Relaxed structures: TiCu3

Films of TiCu3 were cut with (0001) or (10-10) faces. Each has the bulk's composition, and bare surfaces. The in-plane lattice was held at the bulk's, and all atoms relaxed.

The (0001) surface of TiCu3 (P63/mmc), 8.3 Å film, relaxed in r2SCAN:
16
Lattice="5.3126 0 0 -2.6563 4.6009 0 0 0 19.2473" pbc="T T F"
Cu 0 1.494 6.512
Ti 2.656 1.534 6.508
Cu -1.362 3.854 6.512
Cu 1.362 3.854 6.512
Cu 1.306 0.754 8.582
Cu 4.007 0.754 8.582
Ti 0 3.067 8.552
Cu 2.656 3.093 8.582
Cu 0 1.507 10.666
Ti 2.656 1.534 10.696
Cu -1.351 3.847 10.666
Cu 1.351 3.847 10.666
Cu 1.294 0.747 12.735
Cu 4.019 0.747 12.735
Ti 0 3.067 12.739
Cu 2.656 3.107 12.735

The (0001) surface of TiCu3 (P63/mmc), 8.3 Å film, relaxed in PBEsol:
16
Lattice="5.2851 0 0 -2.6425 4.577 0 0 0 19.2473" pbc="T T F"
Cu 0 1.49 6.523
Ti 2.643 1.526 6.522
Cu -1.352 3.832 6.523
Cu 1.352 3.832 6.523
Cu 1.3 0.751 8.586
Cu 3.985 0.751 8.586
Ti 0 3.051 8.558
Cu 2.643 3.076 8.586
Cu 0 1.501 10.661
Ti 2.643 1.526 10.689
Cu -1.343 3.826 10.661
Cu 1.343 3.826 10.661
Cu 1.29 0.745 12.724
Cu 3.995 0.745 12.724
Ti 0 3.051 12.726
Cu 2.643 3.087 12.724

The (10-10) surface of TiCu3 (P63/mmc), 9.2 Å film, relaxed in r2SCAN:
16
Lattice="5.3126 0 0 0 4.1848 0 0 0 20.6293" pbc="T T F"
Ti 0 1.046 6.722
Cu 2.656 1.046 6.792
Cu 1.442 3.139 7.235
Cu 3.871 3.139 7.235
Cu 1.404 1.046 8.883
Cu 3.908 1.046 8.883
Ti 0 3.139 9.331
Cu 2.656 3.139 9.611
Cu 0 1.046 11.018
Ti 2.656 1.046 11.298
Cu 1.252 3.139 11.746
Cu 4.061 3.139 11.746
Cu 1.215 1.046 13.394
Cu 4.098 1.046 13.394
Cu 0 3.139 13.837
Ti 2.656 3.139 13.907

The (10-10) surface of TiCu3 (P63/mmc), 9.2 Å film, relaxed in PBEsol:
16
Lattice="5.2851 0 0 0 4.1658 0 0 0 20.6293" pbc="T T F"
Ti 0 1.041 6.735
Cu 2.643 1.041 6.794
Cu 1.427 3.124 7.252
Cu 3.858 3.124 7.252
Cu 1.394 1.041 8.886
Cu 3.891 1.041 8.886
Ti 0 3.124 9.346
Cu 2.643 3.124 9.616
Cu 0 1.041 11.013
Ti 2.643 1.041 11.283
Cu 1.249 3.124 11.744
Cu 4.036 3.124 11.744
Cu 1.215 1.041 13.377
Cu 4.07 1.041 13.377
Cu 0 3.124 13.835
Ti 2.643 3.124 13.895
